Relaxed structures: Co2NiPtCu4

In Co2NiPtCu4, every Ni atom was replaced by Ru or Pd. Each began in the structure of Co2NiPtCu4, and the atoms and the lattice relaxed within its symmetry.

Co2NiPtCu4 (P4mm), spin-polarized, relaxed in PBE (GPAW):
{"group": "P4mm", "cell": {"a": 2.628, "c": 14.117}, "sites": [["Co", "1b", 0.5, 0.5, 0.1336], ["Co", "1b", 0.5, 0.5, 0.6157], ["Cu", "1a", 0, 0, 0.2579], ["Cu", "1a", 0, 0, 0.7394], ["Cu", "1b", 0.5, 0.5, 0.3819], ["Cu", "1b", 0.5, 0.5, 0.864], ["Ni", "1a", 0, 0, 0.5039], ["Pt", "1a", 0, 0, 0.0035]]}

Co2NiPtCu4 (P4mm), spin-polarized, relaxed in revTPSS (VASP):
{"group": "P4mm", "cell": {"a": 2.585, "c": 13.797}, "sites": [["Co", "1b", 0.5, 0.5, 0.135], ["Co", "1b", 0.5, 0.5, 0.6163], ["Cu", "1a", 0, 0, 0.259], ["Cu", "1a", 0, 0, 0.7394], ["Cu", "1b", 0.5, 0.5, 0.3818], ["Cu", "1b", 0.5, 0.5, 0.8631], ["Ni", "1a", 0, 0, 0.5028], ["Pt", "1a", 0, 0, 0.0026]]}

Co2PdPtCu4 (P4mm), spin-polarized, relaxed in revTPSS (VASP):
{"group": "P4mm", "cell": {"a": 2.64, "c": 13.864}, "sites": [["Co", "1b", 0.5, 0.5, 0.131], ["Co", "1b", 0.5, 0.5, 0.6301], ["Cu", "1a", 0, 0, 0.2506], ["Cu", "1a", 0, 0, 0.7489], ["Cu", "1b", 0.5, 0.5, 0.3684], ["Cu", "1b", 0.5, 0.5, 0.8674], ["Pd", "1a", 0, 0, 0.5014], ["Pt", "1a", 0, 0, 0.0023]]}

Co2PdPtCu4 (P4mm), held on the lattice of Co2NiPtCu4, spin-polarized, relaxed in PBE (GPAW):
{"group": "P4mm", "cell": {"a": 2.628, "c": 14.117}, "sites": [["Co", "1b", 0.5, 0.5, 0.1307], ["Co", "1b", 0.5, 0.5, 0.6296], ["Cu", "1a", 0, 0, 0.2502], ["Cu", "1a", 0, 0, 0.7482], ["Cu", "1b", 0.5, 0.5, 0.3688], ["Cu", "1b", 0.5, 0.5, 0.8675], ["Pd", "1a", 0, 0, 0.5021], ["Pt", "1a", 0, 0, 0.003]]}
